Relaxed structures: ScRuC2

In ScRuC2, a fraction x of the Ru atoms was replaced by Co. Every composition used one cell of 16 atoms with 4 of these sites, and the atoms and the lattice relaxed.

ScRuC2 (P4/nmm), relaxed in r2SCAN:
{"group": "P4/nmm", "origin": 2, "cell": {"a": 3.561, "c": 7.366}, "sites": [["C", "2c", 0.25, 0.25, 0.162], ["C", "2c", 0.25, 0.25, 0.3526], ["Ru", "2a", 0.25, 0.75, 0], ["Sc", "2c", 0.25, 0.25, 0.6447]]}

ScRuC2 (P4/nmm), relaxed in r2SCAN+rVV10:
{"group": "P4/nmm", "origin": 2, "cell": {"a": 3.551, "c": 7.357}, "sites": [["C", "2c", 0.25, 0.25, 0.6467], ["C", "2c", 0.25, 0.25, 0.8373], ["Ru", "2a", 0.25, 0.75, 0], ["Sc", "2c", 0.25, 0.25, 0.3546]]}

ScRuC2 (P4/nmm), relaxed in HISS:
{"group": "P4/nmm", "origin": 2, "cell": {"a": 3.513, "c": 7.396}, "sites": [["C", "2c", 0.25, 0.25, 0.1626], ["C", "2c", 0.25, 0.25, 0.3518], ["Ru", "2a", 0.25, 0.75, 0], ["Sc", "2c", 0.25, 0.25, 0.6418]]}

Sc4CoRu3C8 (I-42m), relaxed in PBEsol:
{"group": "I-42m", "cell": {"a": 4.936, "c": 14.515}, "sites": [["C", "8i", 0.2355, 0.2355, 0.0793], ["C", "8i", 0.2448, 0.2448, 0.1761], ["Co", "2a", 0, 0, 0], ["Ru", "2b", 0, 0, 0.5], ["Ru", "4c", 0, 0.5, 0], ["Sc", "8i", 0.2493, 0.2493, 0.3241]]}

Sc4CoRu3C8 (I-42m), relaxed in r2SCAN+rVV10:
{"group": "I-42m", "cell": {"a": 4.93, "c": 14.676}, "sites": [["C", "8i", 0.2332, 0.2332, 0.081], ["C", "8i", 0.244, 0.244, 0.1763], ["Co", "2a", 0, 0, 0], ["Ru", "2b", 0, 0, 0.5], ["Ru", "4c", 0, 0.5, 0], ["Sc", "8i", 0.2493, 0.2493, 0.3237]]}

Sc4CoRu3C8 (I-42m), relaxed in HISS:
{"group": "I-42m", "cell": {"a": 4.908, "c": 14.616}, "sites": [["C", "8i", 0.2368, 0.2368, 0.0793], ["C", "8i", 0.2436, 0.2436, 0.1749], ["Co", "2a", 0, 0, 0], ["Ru", "2b", 0, 0, 0.5], ["Ru", "4c", 0, 0.5, 0], ["Sc", "8i", 0.2492, 0.2492, 0.3225]]}

Sc4CoRu3C8 (I-42m), relaxed in HSE06:
{"group": "I-42m", "cell": {"a": 4.936, "c": 14.583}, "sites": [["C", "8i", 0.2363, 0.2363, 0.0789], ["C", "8i", 0.2437, 0.2437, 0.1751], ["Co", "2a", 0, 0, 0], ["Ru", "2b", 0, 0, 0.5], ["Ru", "4c", 0, 0.5, 0], ["Sc", "8i", 0.249, 0.249, 0.3231]]}

Sc2CoRuC4 (P-4m2), relaxed in r2SCAN:
{"group": "P-4m2", "cell": {"a": 3.441, "c": 7.315}, "sites": [["C", "2g", 0, 0.5, 0.6497], ["C", "2g", 0, 0.5, 0.8425], ["Co", "1a", 0, 0, 0], ["Ru", "1b", 0.5, 0.5, 0], ["Sc", "2g", 0, 0.5, 0.3521]]}

Sc2CoRuC4 (P-4m2), relaxed in PBEsol:
{"group": "P-4m2", "cell": {"a": 3.434, "c": 7.227}, "sites": [["C", "2g", 0, 0.5, 0.6491], ["C", "2g", 0, 0.5, 0.8446], ["Co", "1a", 0, 0, 0], ["Ru", "1b", 0.5, 0.5, 0], ["Sc", "2g", 0, 0.5, 0.3506]]}

Sc2CoRuC4 (P-4m2), relaxed in r2SCAN+rVV10:
{"group": "P-4m2", "cell": {"a": 3.432, "c": 7.304}, "sites": [["C", "2g", 0, 0.5, 0.6491], ["C", "2g", 0, 0.5, 0.842], ["Co", "1a", 0, 0, 0], ["Ru", "1b", 0.5, 0.5, 0], ["Sc", "2g", 0, 0.5, 0.3515]]}

Sc2CoRuC4 (P-4m2), relaxed in HISS:
{"group": "P-4m2", "cell": {"a": 3.434, "c": 7.209}, "sites": [["C", "2g", 0, 0.5, 0.6534], ["C", "2g", 0, 0.5, 0.8481], ["Co", "1a", 0, 0, 0], ["Ru", "1b", 0.5, 0.5, 0], ["Sc", "2g", 0, 0.5, 0.3526]]}

Sc2CoRuC4 (P-4m2), relaxed in HSE06:
{"group": "P-4m2", "cell": {"a": 3.448, "c": 7.217}, "sites": [["C", "2g", 0, 0.5, 0.6525], ["C", "2g", 0, 0.5, 0.848], ["Co", "1a", 0, 0, 0], ["Ru", "1b", 0.5, 0.5, 0], ["Sc", "2g", 0, 0.5, 0.352]]}

Sc4Co3RuC8 (I-42m), relaxed in PBEsol:
{"group": "I-42m", "cell": {"a": 4.782, "c": 14.337}, "sites": [["C", "8i", 0.2427, 0.2427, 0.4238], ["C", "8i", 0.2453, 0.2453, 0.3253], ["Co", "2b", 0, 0, 0.5], ["Co", "4c", 0, 0.5, 0], ["Ru", "2a", 0, 0, 0], ["Sc", "8i", 0.2491, 0.2491, 0.174]]}

Sc4Co3RuC8 (I-42m), relaxed in r2SCAN+rVV10:
{"group": "I-42m", "cell": {"a": 4.785, "c": 14.462}, "sites": [["C", "8i", 0.2423, 0.2423, 0.4229], ["C", "8i", 0.2452, 0.2452, 0.3254], ["Co", "2b", 0, 0, 0.5], ["Co", "4c", 0, 0.5, 0], ["Ru", "2a", 0, 0, 0], ["Sc", "8i", 0.249, 0.249, 0.1743]]}

Sc4Co3RuC8 (I-42m), relaxed in HISS:
{"group": "I-42m", "cell": {"a": 4.795, "c": 14.223}, "sites": [["C", "8i", 0.2442, 0.2442, 0.3279], ["C", "8i", 0.2456, 0.2456, 0.4267], ["Co", "2b", 0, 0, 0.5], ["Co", "4c", 0, 0.5, 0], ["Ru", "2a", 0, 0, 0], ["Sc", "8i", 0.2485, 0.2485, 0.1746]]}

Sc4Co3RuC8 (I-42m), relaxed in HSE06:
{"group": "I-42m", "cell": {"a": 4.807, "c": 14.299}, "sites": [["C", "8i", 0.2446, 0.2446, 0.3272], ["C", "8i", 0.2451, 0.2451, 0.4258], ["Co", "2b", 0, 0, 0.5], ["Co", "4c", 0, 0.5, 0], ["Ru", "2a", 0, 0, 0], ["Sc", "8i", 0.2486, 0.2486, 0.1746]]}

ScCoC2 (P4/nmm), relaxed in r2SCAN:
{"group": "P4/nmm", "origin": 2, "cell": {"a": 3.339, "c": 7.174}, "sites": [["C", "2c", 0.25, 0.25, 0.1499], ["C", "2c", 0.25, 0.25, 0.3468], ["Co", "2a", 0.25, 0.75, 0], ["Sc", "2c", 0.25, 0.25, 0.654]]}

ScCoC2 (P4/nmm), relaxed in r2SCAN+rVV10:
{"group": "P4/nmm", "origin": 2, "cell": {"a": 3.331, "c": 7.159}, "sites": [["C", "2c", 0.25, 0.25, 0.1502], ["C", "2c", 0.25, 0.25, 0.3473], ["Co", "2a", 0.25, 0.75, 0], ["Sc", "2c", 0.25, 0.25, 0.6546]]}

ScCoC2 (P4/nmm), relaxed in HISS:
{"group": "P4/nmm", "origin": 2, "cell": {"a": 3.329, "c": 7.047}, "sites": [["C", "2c", 0.25, 0.25, 0.6574], ["C", "2c", 0.25, 0.25, 0.8564], ["Co", "2a", 0.25, 0.75, 0], ["Sc", "2c", 0.25, 0.25, 0.3454]]}

ScCoC2 (P4/nmm), relaxed in HSE06:
{"group": "P4/nmm", "origin": 2, "cell": {"a": 3.335, "c": 7.102}, "sites": [["C", "2c", 0.25, 0.25, 0.1463], ["C", "2c", 0.25, 0.25, 0.3446], ["Co", "2a", 0.25, 0.75, 0], ["Sc", "2c", 0.25, 0.25, 0.6543]]}
